Relaxed structures: ScCoNiGa

In ScCoNiGa, one Sc atom in 8 was replaced by Mn or Hf. All runs used one cell of 32 atoms, in which the atoms and the lattice relaxed.

ScCoNiGa (F-43m), spin-polarized, relaxed in r2SCAN:
{"group": "F-43m", "cell": {"a": 5.995}, "sites": [["Co", "4d", 0.25, 0.25, 0.75], ["Ga", "4b", 0, 0, 0.5], ["Ni", "4c", 0.25, 0.25, 0.25], ["Sc", "4a", 0, 0, 0]]}

ScCoNiGa (F-43m), spin-polarized, relaxed in PBEsol:
{"group": "F-43m", "cell": {"a": 5.927}, "sites": [["Co", "4d", 0.25, 0.25, 0.75], ["Ga", "4b", 0, 0, 0.5], ["Ni", "4c", 0.25, 0.25, 0.25], ["Sc", "4a", 0, 0, 0]]}

ScCoNiGa (F-43m), spin-polarized, relaxed in HSE06:
{"group": "F-43m", "cell": {"a": 6.054}, "sites": [["Co", "4d", 0.25, 0.25, 0.75], ["Ga", "4b", 0, 0, 0.5], ["Ni", "4c", 0.25, 0.25, 0.25], ["Sc", "4a", 0, 0, 0]]}

Mn substituting for Sc in ScCoNiGa (F-43m), 1 in 8, spin-polarized, relaxed in r2SCAN:
{"group": "F-43m", "cell": {"a": 11.924}, "sites": [["Co", "16e", 0.1202, 0.1202, 0.1202], ["Co", "16e", 0.1246, 0.1246, 0.6246], ["Ga", "4c", 0.25, 0.25, 0.25], ["Ga", "4d", 0.25, 0.25, 0.75], ["Ga", "24f", 0, 0, 0.2492], ["Mn", "4a", 0, 0, 0], ["Ni", "16e", 0.1209, 0.1209, 0.8791], ["Ni", "16e", 0.1244, 0.1244, 0.3756], ["Sc", "4b", 0, 0, 0.5], ["Sc", "24g", 0.0003, 0.25, 0.25]]}

Mn substituting for Sc in ScCoNiGa (F-43m), 1 in 8, spin-polarized, relaxed in PBEsol:
{"group": "F-43m", "cell": {"a": 11.791}, "sites": [["Co", "16e", 0.119, 0.119, 0.119], ["Co", "16e", 0.1245, 0.1245, 0.6245], ["Ga", "4c", 0.25, 0.25, 0.25], ["Ga", "4d", 0.25, 0.25, 0.75], ["Ga", "24f", 0, 0, 0.2492], ["Mn", "4a", 0, 0, 0], ["Ni", "16e", 0.1208, 0.1208, 0.8792], ["Ni", "16e", 0.1245, 0.1245, 0.3755], ["Sc", "4b", 0, 0, 0.5], ["Sc", "24g", 0.0002, 0.25, 0.25]]}

Mn substituting for Sc in ScCoNiGa (F-43m), 1 in 8, spin-polarized, relaxed in HSE06:
{"group": "F-43m", "cell": {"a": 12.053}, "sites": [["Co", "16e", 0.122, 0.122, 0.122], ["Co", "16e", 0.1247, 0.1247, 0.6247], ["Ga", "4c", 0.25, 0.25, 0.25], ["Ga", "4d", 0.25, 0.25, 0.75], ["Ga", "24f", 0, 0, 0.2488], ["Mn", "4a", 0, 0, 0], ["Ni", "16e", 0.1226, 0.1226, 0.8774], ["Ni", "16e", 0.1246, 0.1246, 0.3754], ["Sc", "4b", 0, 0, 0.5], ["Sc", "24g", 0.0001, 0.25, 0.25]]}

Hf substituting for Sc in ScCoNiGa (F-43m), 1 in 8, spin-polarized, relaxed in r2SCAN:
{"group": "F-43m", "cell": {"a": 12.002}, "sites": [["Co", "16e", 0.1247, 0.1247, 0.1247], ["Co", "16e", 0.1252, 0.1252, 0.6252], ["Ga", "4c", 0.25, 0.25, 0.25], ["Ga", "4d", 0.25, 0.25, 0.75], ["Ga", "24f", 0, 0, 0.2509], ["Hf", "4a", 0, 0, 0], ["Ni", "16e", 0.1247, 0.1247, 0.8753], ["Ni", "16e", 0.1251, 0.1251, 0.3749], ["Sc", "4b", 0, 0, 0.5], ["Sc", "24g", 0.0003, 0.25, 0.25]]}

Hf substituting for Sc in ScCoNiGa (F-43m), 1 in 8, spin-polarized, relaxed in PBEsol:
{"group": "F-43m", "cell": {"a": 11.866}, "sites": [["Co", "16e", 0.1246, 0.1246, 0.1246], ["Co", "16e", 0.1252, 0.1252, 0.6252], ["Ga", "4c", 0.25, 0.25, 0.25], ["Ga", "4d", 0.25, 0.25, 0.75], ["Ga", "24f", 0, 0, 0.2512], ["Hf", "4a", 0, 0, 0], ["Ni", "16e", 0.1251, 0.1251, 0.8749], ["Ni", "16e", 0.1252, 0.1252, 0.3748], ["Sc", "4b", 0, 0, 0.5], ["Sc", "24g", 0.0001, 0.25, 0.25]]}

Hf substituting for Sc in ScCoNiGa (F-43m), 1 in 8, spin-polarized, relaxed in HSE06:
{"group": "F-43m", "cell": {"a": 12.118}, "sites": [["Co", "16e", 0.125, 0.125, 0.125], ["Co", "16e", 0.1251, 0.1251, 0.6251], ["Ga", "4c", 0.25, 0.25, 0.25], ["Ga", "4d", 0.25, 0.25, 0.75], ["Ga", "24f", 0, 0, 0.2505], ["Hf", "4a", 0, 0, 0], ["Ni", "16e", 0.1244, 0.1244, 0.8756], ["Ni", "16e", 0.125, 0.125, 0.375], ["Sc", "4b", 0, 0, 0.5], ["Sc", "24g", 0.0003, 0.25, 0.25]]}
